Relaxed structures: BaCaTi2O6

Biaxial strain was applied to BaCaTi2O6 in the (110) plane. Positive strain is tensile. The atoms and the rest of the lattice relaxed, so that the only stress is the imposed one.

BaCaTi2O6 (P4/mmm), -0.8% biaxial strain in the (110) plane, relaxed in PBE (Quantum ESPRESSO):
{"group": "Cmmm", "cell": {"a": 5.545, "b": 5.617, "c": 7.826}, "sites": [["Ba", "2d", 0, 0, 0.5], ["Ca", "2a", 0, 0, 0], ["O", "2b", 0, 0.5, 0], ["O", "2c", 0, 0.5, 0.5], ["O", "8m", 0.25, 0.25, 0.236], ["Ti", "4l", 0, 0.5, 0.2419]]}

BaCaTi2O6 (P4/mmm), -1.6% biaxial strain in the (110) plane, relaxed in PBE (Quantum ESPRESSO):
{"group": "Cmmm", "cell": {"a": 5.5, "b": 5.645, "c": 7.763}, "sites": [["Ba", "2d", 0, 0, 0.5], ["Ca", "2a", 0, 0, 0], ["O", "2b", 0, 0.5, 0], ["O", "2c", 0, 0.5, 0.5], ["O", "8m", 0.25, 0.25, 0.236], ["Ti", "4l", 0, 0.5, 0.2423]]}

BaCaTi2O6 (P4/mmm), -2.4% biaxial strain in the (110) plane, relaxed in PBE (Quantum ESPRESSO):
{"group": "Cmmm", "cell": {"a": 5.455, "b": 5.673, "c": 7.7}, "sites": [["Ba", "2d", 0, 0, 0.5], ["Ca", "2a", 0, 0, 0], ["O", "2b", 0, 0.5, 0], ["O", "2c", 0, 0.5, 0.5], ["O", "8m", 0.25, 0.25, 0.2359], ["Ti", "4l", 0, 0.5, 0.2426]]}

BaCaTi2O6 (P4/mmm), -2.4% biaxial strain in the (110) plane, other dimensions held, relaxed in PBE (Quantum ESPRESSO):
{"group": "Cmmm", "cell": {"a": 5.455, "b": 5.589, "c": 7.7}, "sites": [["Ba", "2d", 0, 0, 0.5], ["Ca", "2a", 0, 0, 0], ["O", "2b", 0, 0.5, 0], ["O", "2c", 0, 0.5, 0.5], ["O", "8m", 0.25, 0.25, 0.2358], ["Ti", "4l", 0, 0.5, 0.2425]]}
